Crystal record: InAl2As3 (Cc)

The starting structure is a calculated one from the Alexandria database (agm005893424).

Method
Structure relaxed by HSE06 in our DFT code. Relaxed separately: r2SCAN (our DFT code) and the machine-learned potential PET-OMat-S.

Computing times, on virtual CPUs of a shared AMD EPYC server
Method | k-points | One run
HSE06 (our DFT code) | 4×4×4 | 1.8 min on 4 CPUs
HSE06 (VASP) | 2×2×2 | not given
r2SCAN (our DFT code) | 4×4×4 | 1.9 min on 1 CPU
r2SCAN+D4 (our DFT code) | 4×4×4 | 50 s on 1 CPU
HSE03 (our DFT code) | 2×2×2 | 70 s on 1 CPU
PET-OMat-S | n/a | under 1 s on 1 CPU
One run is the wall time to compute the 12-atom cell from scratch, at fixed geometry with those k-points, plus any analysis of its bands, orbitals and charges, which differs between methods. Semilocal runs correct the energies, forces and stresses of HSE06 (VASP) and HSE03 (our DFT code) for a coarse k-mesh, and a single run's time leaves them out.

Structure
{"space_group": "Cc (No. 9)", "abc_angstrom": [7.118, 12.345, 7.115], "angles": [90, 109.35, 90], "sites": [["Al", "4a", 0.4992, 0.2466, 0.9999], ["Al", "4a", 0.4995, 0.0828, 0.5004], ["As", "4a", 0.3919, 0.0822, 0.1327], ["As", "4a", 0.3672, 0.2398, 0.6311], ["As", "4a", 0.3635, 0.4077, 0.1106], ["In", "4a", 0.4998, 0.5863, 0.0002]]}

Properties
Property | HSE06 | r2SCAN | PET-OMat-S
Band gap (eV) | 1.96 | 1.70 | n/a
Formation energy (eV/atom) | −0.535 | −0.549 | −0.393
Volume per atom (Å³) | 24.58 | 24.54 | 25.33
Bulk modulus (GPa) | n/a | n/a | 61

In HSE06 the gap is direct; the valence edge is mainly As p; the conduction edge is mainly As s, Al s and In s. All-electron LDA in the program FLEUR disagrees on the band gap, giving 0.94 eV. SOGGA typically makes a semiconductor's gap 1.2 eV too narrow. SOGGA in the program VASP disagrees on the band gap, giving 1.08 eV.

Stability
At 0 K, PBEsol in our DFT code finds no imaginary vibration at the zone centre.